Hf3Au5 (P4/mmm)

The starting structure is a calculated one from the Alexandria database (agm002216691).

Our DFT code relaxed the cell in r2SCAN, with our DFT code's soft PAW datasets, plane waves to 500 eV, Gaussian smearing of 0.1 eV. That geometry also served for the hybrid HSE06 (our DFT code). A copy was also relaxed with PBEsol (our DFT code) and the machine-learned potential MACE-MPA-0.

Computing times, on virtual CPUs of a shared AMD EPYC server
Method | k-points | One run
r2SCAN (our DFT code) | 11×11×3 | 64 s on 1 CPU
r2SCAN (VASP) | 11×11×3 | not given
PBEsol (our DFT code) | 11×11×3 | 42 s on 1 CPU
r2SCAN+rVV10 (our DFT code) | 11×11×3 | 35 s on 1 CPU
r2SCAN-L (VASP) | 11×11×3 | not given
TM (VASP) | 11×11×3 | not given
HSE06 (our DFT code) | 10×10×3 | 43 s on 8 CPUs
MACE-MPA-0 | n/a | under 1 s on 1 CPU
One run is the wall time to compute the 8-atom cell from scratch, at fixed geometry with those k-points, plus any analysis of its bands, orbitals and charges, which differs between methods.

HSE06 tends to make a metal's bands too wide and its moments too large, so a GGA is often nearer to measurement. The density of states is a broadened average over interpolated bands, and can be 20% or more from the value at the Fermi level itself.

Property | Method and value
Formation energy (eV/atom) | r2SCAN gives −0.566, PBEsol gives −0.577, MACE-MPA-0 gives −0.518
Volume per atom (Å³) | r2SCAN gives 18.63, PBEsol gives 18.24, MACE-MPA-0 gives 18.85
Bulk modulus (GPa) | PBEsol gives 172
Density of states at E_F (states/eV per atom) | r2SCAN gives 0.49, HSE06 gives 0.36, PBEsol gives 0.54
Shear modulus (GPa) | PBEsol gives 45
Highest phonon at Γ (cm⁻¹) | PBEsol gives 153, MACE-MPA-0 gives 147

It has no band gap in r2SCAN, and the states at the Fermi level are mainly Hf d. It has none in HSE06 either.

At 0 K, PBEsol finds no imaginary vibration at the zone centre, though MACE-MPA-0 finds almost no stiffness against one strain.

The crystal is tetragonal (P4/mmm). Its primitive cell in POSCAR format:
Hf3Au5
1.0
3.5234 0 0
0 3.5234 0
0 0 12.007
Hf Au
3 5
Direct
0 0 0
0.5 0.5 0.3648
0.5 0.5 0.6352
0 0 0.5
0 0 0.2451
0 0 0.7549
0.5 0.5 0.1209
0.5 0.5 0.8791